Relaxed structures: Mg4Pd2Sn5

One point defect at a time was put into Mg4Pd2Sn5: Mg vacancy (next to 4 Pd); Sn vacancy (site 2 of 3); Mg interstitial. The perfect cell has 33 atoms. Its lattice was held, and the atoms relaxed.

Mg4Pd2Sn5 (P2/m), relaxed in r2SCAN:
{"group": "P2/m", "cell": {"a": 7.598, "b": 3.336, "c": 9.377, "beta": 91.11}, "sites": [["Mg", "2m", 0.2984, 0, 0.1477], ["Mg", "2m", 0.3062, 0, 0.5742], ["Pd", "2n", 0.4106, 0.5, 0.3599], ["Sn", "1b", 0, 0.5, 0], ["Sn", "2n", 0.0455, 0.5, 0.3359], ["Sn", "2n", 0.3631, 0.5, 0.8664]]}

Mg4Pd2Sn5 (P2/m), relaxed in PBEsol:
{"group": "P2/m", "cell": {"a": 7.616, "b": 3.272, "c": 9.382, "beta": 92.24}, "sites": [["Mg", "2m", 0.2998, 0, 0.1453], ["Mg", "2m", 0.3053, 0, 0.5711], ["Pd", "2n", 0.4117, 0.5, 0.3589], ["Sn", "1b", 0, 0.5, 0], ["Sn", "2n", 0.0453, 0.5, 0.3364], ["Sn", "2n", 0.3581, 0.5, 0.8618]]}

A neutral Mg vacancy (next to 4 Pd) in Mg4Pd2Sn5 (P2/m), 33-atom cell, relaxed in r2SCAN:
32
Lattice="-7.5969 0 -0.1326 0.3445 0 -9.3711 0 -10.0078 0" pbc="T T T"
Sn 0.322 -5.004 -9.356
Sn 0.328 -8.325 -9.315
Sn 0.328 -1.683 -9.315
Sn -2.478 -8.339 -8.175
Sn -2.483 -5.004 -8.18
Sn -2.478 -1.668 -8.175
Mg -5.029 -6.702 -8.067
Mg -5.029 -3.306 -8.067
Mg -5.038 0 -8.145
Sn -6.94 -8.39 -6.254
Sn -7.021 -5.004 -6.338
Sn -6.94 -1.618 -6.254
Pd -4.219 -8.417 -6.087
Pd -4.267 -5.004 -6.071
Pd -4.219 -1.59 -6.087
Mg -2.05 0 -5.453
Mg -2.146 -6.693 -5.405
Mg -2.146 -3.315 -5.405
Mg -5.1 -6.731 -4.096
Mg -5.1 -3.276 -4.096
Pd -2.965 -8.425 -3.439
Pd -3.022 -5.004 -3.429
Pd -2.965 -1.583 -3.439
Sn -0.212 -8.393 -3.121
Sn -0.263 -5.004 -3.132
Sn -0.212 -1.615 -3.121
Sn -4.857 -8.42 -1.462
Mg -2.265 -6.711 -1.459
Mg -2.265 -3.297 -1.459
Sn -4.857 -1.588 -1.462
Mg -2.221 0 -1.365
Sn -4.81 -5.004 -1.326

A neutral Mg vacancy (next to 4 Pd) in Mg4Pd2Sn5 (P2/m), 33-atom cell, relaxed in PBEsol:
32
Lattice="-7.6155 0 -0.0576 0.438 0 -9.3721 0 -9.817 0" pbc="T T T"
Sn 0.418 -4.909 -9.363
Sn 0.426 -8.165 -9.319
Sn 0.426 -1.652 -9.319
Sn -2.35 -8.181 -8.095
Sn -2.36 -4.909 -8.106
Sn -2.35 -1.636 -8.095
Mg -4.946 0 -8.13
Mg -4.946 -6.576 -8.028
Mg -4.946 -3.241 -8.028
Sn -6.981 -4.909 -6.268
Sn -6.893 -8.234 -6.194
Sn -6.893 -1.583 -6.194
Pd -4.161 -8.284 -6.046
Pd -4.203 -4.909 -6.036
Pd -4.161 -1.533 -6.046
Mg -1.98 0 -5.388
Mg -2.095 -6.57 -5.346
Mg -2.095 -3.247 -5.346
Mg -5.083 -6.612 -4.089
Mg -5.083 -3.205 -4.089
Pd -2.965 -8.277 -3.396
Pd -3.018 -4.909 -3.391
Pd -2.965 -1.54 -3.396
Sn -0.236 -4.909 -3.15
Sn -0.191 -8.225 -3.125
Sn -0.191 -1.592 -3.125
Sn -4.904 -8.248 -1.462
Sn -4.904 -1.57 -1.462
Mg -2.264 -6.579 -1.417
Mg -2.264 -3.238 -1.417
Sn -4.854 -4.909 -1.321
Mg -2.236 0 -1.313

A neutral Sn vacancy (site 2 of 3) in Mg4Pd2Sn5 (P2/m), 33-atom cell, relaxed in r2SCAN:
32
Lattice="-7.5969 0 -0.1326 0.3445 0 -9.3711 0 -10.0078 0" pbc="T T T"
Sn 0.332 -5.04 -9.36
Sn 0.332 -1.632 -9.36
Sn -2.409 -8.34 -8.226
Sn -2.529 -5.051 -8.189
Mg -5.064 -3.336 -8.165
Sn -2.529 -1.621 -8.189
Mg -5.19 -9.919 -7.876
Mg -5.19 -6.761 -7.876
Sn -7.058 -4.902 -6.307
Sn -7.058 -1.77 -6.307
Pd -3.997 -8.34 -6.087
Pd -4.288 -4.948 -6.075
Pd -4.288 -1.724 -6.075
Mg -2.055 -6.576 -5.442
Mg -2.164 -3.336 -5.359
Mg -2.055 -0.096 -5.442
Mg -5.144 -9.969 -4.212
Mg -5.144 -6.71 -4.212
Mg -5.133 -3.336 -3.983
Pd -2.929 -8.34 -3.496
Pd -3.024 -5.048 -3.395
Pd -3.024 -1.624 -3.395
Sn -0.178 -8.34 -3.308
Sn -0.226 -5.015 -3.128
Sn -0.226 -1.657 -3.128
Mg -2.13 -9.963 -1.452
Mg -2.13 -6.717 -1.452
Sn -4.725 -8.34 -1.406
Mg -2.29 -3.336 -1.405
Sn -4.815 -5.153 -1.313
Sn -4.815 -1.518 -1.313
Sn -7.526 -8.34 -0.152

A neutral Sn vacancy (site 2 of 3) in Mg4Pd2Sn5 (P2/m), 33-atom cell, relaxed in PBEsol:
32
Lattice="-7.6155 0 -0.0576 0.438 0 -9.3721 0 -9.817 0" pbc="T T T"
Sn 0.416 -4.93 -9.354
Sn 0.416 -1.615 -9.354
Sn -2.301 -8.181 -8.169
Sn -2.413 -4.931 -8.124
Mg -5 -3.272 -8.08
Sn -2.413 -1.614 -8.124
Mg -5.092 -9.737 -7.885
Mg -5.092 -6.624 -7.885
Sn -7.01 -4.849 -6.228
Sn -7.01 -1.695 -6.228
Pd -3.941 -8.181 -6.057
Pd -4.209 -4.89 -6.037
Pd -4.209 -1.655 -6.037
Mg -1.964 -6.489 -5.389
Mg -1.964 -0.056 -5.389
Mg -2.105 -3.272 -5.297
Mg -5.144 -9.762 -4.187
Mg -5.144 -6.6 -4.187
Mg -5.096 -3.272 -3.999
Pd -2.938 -8.181 -3.439
Pd -3.016 -4.988 -3.369
Pd -3.016 -1.556 -3.369
Sn -0.15 -8.181 -3.271
Sn -0.189 -4.925 -3.112
Sn -0.189 -1.62 -3.112
Mg -2.15 -9.78 -1.401
Sn -4.776 -8.181 -1.384
Mg -2.15 -6.582 -1.401
Mg -2.287 -3.272 -1.406
Sn -4.863 -5.018 -1.31
Sn -4.863 -1.527 -1.31
Sn -7.563 -8.181 -0.076

A neutral Mg interstitial in Mg4Pd2Sn5 (P2/m), 33-atom cell, relaxed in r2SCAN:
34
Lattice="-7.5969 0 -0.1326 0.3445 0 -9.3711 0 -10.0078 0" pbc="T T T"
Sn -7.217 -5.004 -9.483
Sn 0.179 -8.075 -9.109
Sn 0.179 -1.933 -9.109
Sn -2.545 -8.432 -8.189
Sn -2.49 -5.004 -8.201
Sn -2.545 -1.575 -8.189
Mg -5.17 0 -8.108
Mg -5.025 -6.671 -8.017
Mg -5.025 -3.337 -8.017
Sn -7.05 -5.004 -6.324
Sn -6.968 -8.364 -6.247
Sn -6.968 -1.644 -6.247
Pd -4.22 -8.395 -6.074
Pd -4.254 -5.004 -6.107
Pd -4.22 -1.613 -6.074
Mg -2.125 -6.654 -5.542
Mg -2.125 -3.354 -5.542
Mg -2.073 0 -5.302
Mg -5.14 -6.655 -4.172
Mg -5.14 -3.353 -4.172
Mg -4.918 0 -4.021
Pd -2.997 -5.004 -3.499
Pd -2.974 -8.157 -3.447
Pd -2.974 -1.851 -3.447
Sn -0.267 -8.11 -3.279
Sn -0.267 -1.898 -3.279
Sn -0.216 -5.004 -3.217
Mg -6.745 0 -1.621
Mg -2.225 0 -1.626
Mg -2.164 -6.573 -1.425
Sn -4.815 -5.004 -1.424
Mg -2.164 -3.435 -1.425
Sn -4.68 -8.12 -1.318
Sn -4.68 -1.888 -1.318

A neutral Mg interstitial in Mg4Pd2Sn5 (P2/m), 33-atom cell, relaxed in PBEsol:
34
Lattice="-7.6155 0 -0.0576 0.438 0 -9.3721 0 -9.817 0" pbc="T T T"
Sn 0.279 -7.944 -9.124
Sn 0.279 -1.873 -9.124
Sn -2.436 -8.241 -8.107
Sn -2.364 -4.909 -8.123
Sn -2.436 -1.576 -8.107
Mg -5.074 0 -8.062
Mg -4.951 -6.53 -8.003
Mg -4.951 -3.287 -8.003
Sn -7.027 -4.909 -6.281
Sn -6.947 -8.191 -6.203
Sn -6.947 -1.626 -6.203
Pd -4.214 -4.909 -6.056
Pd -4.191 -8.213 -6.033
Pd -4.191 -1.604 -6.033
Mg -2.083 -6.522 -5.481
Mg -2.083 -3.295 -5.481
Mg -2.058 0 -5.296
Mg -5.121 -6.528 -4.111
Mg -5.121 -3.289 -4.111
Mg -4.947 0 -4.006
Pd -2.967 -4.909 -3.453
Pd -2.96 -8.032 -3.406
Pd -2.96 -1.785 -3.406
Sn -0.25 -7.966 -3.307
Sn -0.25 -1.851 -3.307
Sn -0.164 -4.909 -3.214
Mg -6.732 0 -1.581
Mg -2.192 0 -1.525
Mg -2.151 -6.455 -1.391
Sn -4.817 -4.909 -1.396
Mg -2.151 -3.362 -1.391
Sn -4.669 -7.975 -1.277
Sn -4.669 -1.842 -1.277
Sn -7.565 -4.909 -0.065
